Orthorhombic Y3Sb2As from first principles

This crystal was derived from YSb (Fm-3m) by replacing 33.3% of the Sb by As in an ordered pattern.

Method
Structure relaxed by PBE in the program VASP. Relaxed separately: the machine-learned potential SevenNet-l3i5.

Computing times, on virtual CPUs of a shared server
Method | k-points | One run
PBE (VASP) | 9×9×9 | 1.9 min on 4 CPUs
r2SCAN (VASP) | 9×9×9 | 10 min on 2 CPUs
SevenNet-l3i5 | n/a | under 1 s on 1 CPU
One run is the wall time to compute the 6-atom cell from scratch, at fixed geometry with those k-points, plus any analysis of its bands, orbitals and charges, which differs between methods.

The plasma energy is the unscreened one, from the bands' slopes on the Fermi surface, which was sampled on a fine grid of its own, and not on the k-mesh. It is not the plasmon's energy, which is shifted by transitions between bands. Among metals that have been measured, Drude fits to optical data mostly come within 10% of such values for simple and noble metals. They are up to about 40% lower for transition metals and their compounds, and lower still for strongly correlated ones. The mean over directions is a root mean square. The product ρλ of resistivity and mean free path follows from the Fermi surface alone, which was sampled on a fine grid of its own, and not on the k-mesh. It assumes one mean free path λ for all electrons, and gives neither ρ nor λ by itself. The smaller it is, the less resistivity a thin film's or wire's surfaces add. As a guide to real films it is rough: among metals that have been measured, fits to resistivity against thickness match it for some, and are larger for most, at times tenfold. The mean over directions is a harmonic one.

Structure
The crystal is orthorhombic (Immm). Its primitive cell in extended XYZ format, in Å:
6
Lattice="0 3.0218 3.0218 6.098 0 0 3.049 3.0669 -6.0887" pbc="T T T"
Y 3.049 0 0
Y 3.049 3.155 -3.155
Y 6.098 2.934 0.088
As 0 0 0
Sb 6.098 3.02 -3.02
Sb 3.049 3.068 -0.047

Properties
Method | Formation energy (eV/atom) | Volume per atom (Å³) | Drude plasma energy (mean over directions), in eV | Resistivity times mean free path, ρλ (mean over directions), in 10⁻¹⁶ Ω m²
PBE | −1.277 | 28.12 | 2.47 | 56.3
SevenNet-l3i5 | −1.263 | 28.33 | n/a | n/a

It has no band gap in PBE, and the states at the Fermi level are mainly Y d and Sb p.

Stability
At 0 K, SevenNet-l3i5 finds no imaginary vibration in a supercell of 24 atoms. Its PBE energy of mixing from YSb and YAs in the Fm-3m structure is +24 meV/atom.